Relaxed structures: VReSTe3

In VReSTe3 at 2 GPa, every V atom was replaced by Mo or Sn. Each began in the structure of VReSTe3, and the atoms and the lattice relaxed at 2 GPa within its symmetry.

MoReSTe3 (P3m1), at 2 GPa, relaxed in r2SCAN+D3(BJ) (VASP):
{"group": "P3m1", "cell": {"a": 3.387, "c": 13.265}, "sites": [["Mo", "1c", "2/3", "1/3", 0.2694], ["Re", "1a", 0, 0, 0.7412], ["S", "1a", 0, 0, 0.3784], ["Te", "1a", 0, 0, 0.1279], ["Te", "1c", "2/3", "1/3", 0.6032], ["Te", "1c", "2/3", "1/3", 0.8801]]}

MoReSTe3 (P3m1), at 2 GPa, relaxed in PBE+D3(BJ) (GPAW):
{"group": "P3m1", "cell": {"a": 3.315, "c": 13.083}, "sites": [["Mo", "1c", "2/3", "1/3", 0.2694], ["Re", "1a", 0, 0, 0.7416], ["S", "1a", 0, 0, 0.3819], ["Te", "1a", 0, 0, 0.1233], ["Te", "1c", "2/3", "1/3", 0.5966], ["Te", "1c", "2/3", "1/3", 0.8873]]}

SnReSTe3 (P3m1), at 2 GPa, relaxed in r2SCAN+D3(BJ) (VASP):
{"group": "P3m1", "cell": {"a": 3.527, "c": 13.836}, "sites": [["Re", "1a", 0, 0, 0.7385], ["S", "1a", 0, 0, 0.4061], ["Sn", "1c", "2/3", "1/3", 0.2927], ["Te", "1a", 0, 0, 0.0825], ["Te", "1c", "2/3", "1/3", 0.6138], ["Te", "1c", "2/3", "1/3", 0.8663]]}

SnReSTe3 (P3m1), at 2 GPa, relaxed in PBE+D3(BJ) (GPAW):
{"group": "P3m1", "cell": {"a": 3.461, "c": 13.576}, "sites": [["Re", "1a", 0, 0, 0.7382], ["S", "1a", 0, 0, 0.4096], ["Sn", "1c", "2/3", "1/3", 0.2894], ["Te", "1a", 0, 0, 0.0823], ["Te", "1c", "2/3", "1/3", 0.6072], ["Te", "1c", "2/3", "1/3", 0.8733]]}
